Relaxed structures: Fe2IrCo2NiGa2

One point defect at a time was put into Fe2IrCo2NiGa2: Ni-on-Ga antisite; Ir vacancy. The perfect cell has 32 atoms. Its lattice was held, and the atoms relaxed.

A neutral Ni-on-Ga antisite in Fe2IrCo2NiGa2 (P-4m2), 32-atom cell, spin-polarized, relaxed in PBEsol:
32
Lattice="0 7.6298 0 -7.6298 0 0 3.8149 -3.8149 6.518" pbc="T T T"
Co -3.815 3.838 0.021
Ni -5.703 5.722 0.03
Ni -1.926 5.722 0.03
Co -3.815 7.606 0.021
Ga -5.719 0.014 1.557
Ga -1.91 0.014 1.557
Fe -3.815 1.907 1.59
Fe 0 1.907 1.556
Ga -5.719 3.801 1.557
Ga -1.91 3.801 1.557
Fe -3.815 5.722 1.619
Fe 0 5.722 1.572
Ir 0 0.015 3.241
Ir 0 3.8 3.241
Co -1.895 -1.907 3.261
Co 1.895 -1.907 3.261
Ir -3.815 0.014 3.287
Co -1.874 1.907 3.267
Co 1.874 1.907 3.267
Ir -3.815 3.801 3.287
Ga -3.815 -1.907 4.948
Fe -1.848 0.063 4.928
Fe 1.848 0.063 4.928
Fe -1.848 3.752 4.928
Fe 1.848 3.752 4.928
Ga 0 -1.907 4.954
Ga -3.815 1.907 4.98
Ni 0 1.907 4.953
Ni -1.903 -1.907 6.483
Ni 1.903 -1.907 6.483
Co -3.815 -0.003 6.498
Co -3.815 3.818 6.498

A neutral Ir vacancy in Fe2IrCo2NiGa2 (P-4m2), 32-atom cell, spin-polarized, relaxed in PBEsol:
{"group": "I-4m2", "cell": {"a": 7.63, "c": 13.036}, "sites": [["Co", "2c", 0, 0.5, 0.25], ["Co", "2d", 0, 0.5, 0.75], ["Co", "4e", 0, 0, 0.2492], ["Co", "8g", 0.2487, 0.2487, 0.5], ["Fe", "8i", 0, 0.2439, 0.8773], ["Fe", "8i", 0, 0.2527, 0.3715], ["Ga", "8i", 0, 0.2376, 0.1224], ["Ga", "8i", 0, 0.2503, 0.6315], ["Ir", "2b", 0, 0, 0.5], ["Ir", "4f", 0, 0.5, 0.5], ["Ni", "8h", 0.2486, 0.2514, 0.25]]}
